Relaxed structures: TiNbO4

Films of TiNbO4 with (100) faces were cut to different thicknesses. Each has the bulk's composition, and bare surfaces. Indices refer to the conventional cell of the ordered crystal (Cmmm). On the tetragonal axes of the simpler crystal in which Ti and Nb aren't told apart, (100) is of the type {110}. The in-plane lattice was held at the bulk's, and all atoms relaxed.

The (100) surface of TiNbO4 (Cmmm), 6.7 Å film, relaxed in PBE (VASP):
12
Lattice="6.8208 0 0 0 2.9877 0 0 0 18.968" pbc="T T F"
O 3.41 1.494 6.352
Ti 3.41 0 7.396
O 1.357 0 7.659
O 5.464 0 7.659
Nb 0 1.494 8.141
O 3.41 1.494 8.986
O 0 1.494 9.982
Nb 3.41 1.494 10.827
O 2.053 0 11.309
O 4.767 0 11.309
Ti 0 0 11.572
O 0 1.494 12.616

The (100) surface of TiNbO4 (Cmmm), 10.0 Å film, relaxed in PBE (VASP):
18
Lattice="6.8208 0 0 0 2.9877 0 0 0 22.3088" pbc="T T F"
O 3.41 1.494 6.561
O 1.318 0 7.499
O 5.503 0 7.499
Ti 3.41 0 7.62
Nb 0 1.494 7.913
O 3.41 1.494 9.15
O 0 1.494 9.768
Ti 0 0 11.154
O 1.958 0 11.154
O 4.863 0 11.154
Nb 3.41 1.494 11.154
O 0 1.494 12.541
O 3.41 1.494 13.158
Nb 0 1.494 14.396
Ti 3.41 0 14.689
O 1.318 0 14.809
O 5.503 0 14.809
O 3.41 1.494 15.748

The (100) surface of TiNbO4 (Cmmm), 13.4 Å film, relaxed in PBE (VASP):
24
Lattice="6.8208 0 0 0 2.9877 0 0 0 25.6497" pbc="T T F"
O 3.41 1.494 6.365
Ti 3.41 0 7.412
O 1.328 0 7.539
O 5.493 0 7.539
Nb 0 1.494 8.015
O 3.41 1.494 8.979
O 0 1.494 9.87
Nb 3.41 1.494 10.866
O 1.992 0 11.098
O 4.828 0 11.098
Ti 0 0 11.368
O 0 1.494 12.525
O 3.41 1.494 13.124
Ti 3.41 0 14.281
O 1.418 0 14.551
O 5.403 0 14.551
Nb 0 1.494 14.784
O 3.41 1.494 15.779
O 0 1.494 16.67
Nb 3.41 1.494 17.634
O 2.082 0 18.11
O 4.739 0 18.11
Ti 0 0 18.238
O 0 1.494 19.285
